Crystal record: W2ReO9 (P4/mmm)

W2ReO9 was built from W2MoO9 (P4/mmm; itself made from WO3 by substitution) by replacing Mo by Re.

VASP relaxed the cell in PBEsol, with PBE PAW potentials (O, W_sv, Re), a 520 eV cutoff, Gaussian smearing of 0.1 eV. A copy was also relaxed with the machine-learned potential PET-OMat-S.

Computing times, on virtual CPUs of a shared server
Method | k-points | One run
PBEsol (VASP) | 8×8×3 | 2.2 min on 2 CPUs
LAK (VASP) | 8×8×3 | 5.2 min on 2 CPUs
PET-OMat-S | n/a | under 1 s on 1 CPU
One run is the wall time to compute the 12-atom cell from scratch, at fixed geometry with those k-points, plus any analysis of its bands, orbitals and charges, which differs between methods.

The density of states is a broadened average over interpolated bands, and can be 20% or more from the value at the Fermi level itself.

The crystal is tetragonal (P4/mmm). Its primitive cell in POSCAR format:
W2ReO9
1.0
3.7933 0 0
0 3.7933 0
0 0 11.392
O Re W
9 1 2
Direct
0 0 0.164
0 0.5 0
0.5 0 0
0 0 0.5
0 0.5 0.3315
0.5 0 0.3315
0 0 0.836
0 0.5 0.6685
0.5 0 0.6685
0 0 0
0 0 0.3335
0 0 0.6665

Method | Formation energy (eV/atom) | Volume per atom (Å³) | Bulk modulus (GPa) | Density of states within 0.4 eV of E_F (states/eV per atom)
PBEsol | −2.011 | 13.66 | n/a | 0.14
PET-OMat-S | n/a | 14.13 | 223 | n/a

It has no band gap in PBEsol, and the states at the Fermi level are mainly Re d, W d and O p.

A sample of this composition has been made, with a cell that fits P4/nmm (Polyakov et al., 2022).

At 0 K, PET-OMat-S finds a vibration that is very soft or unstable.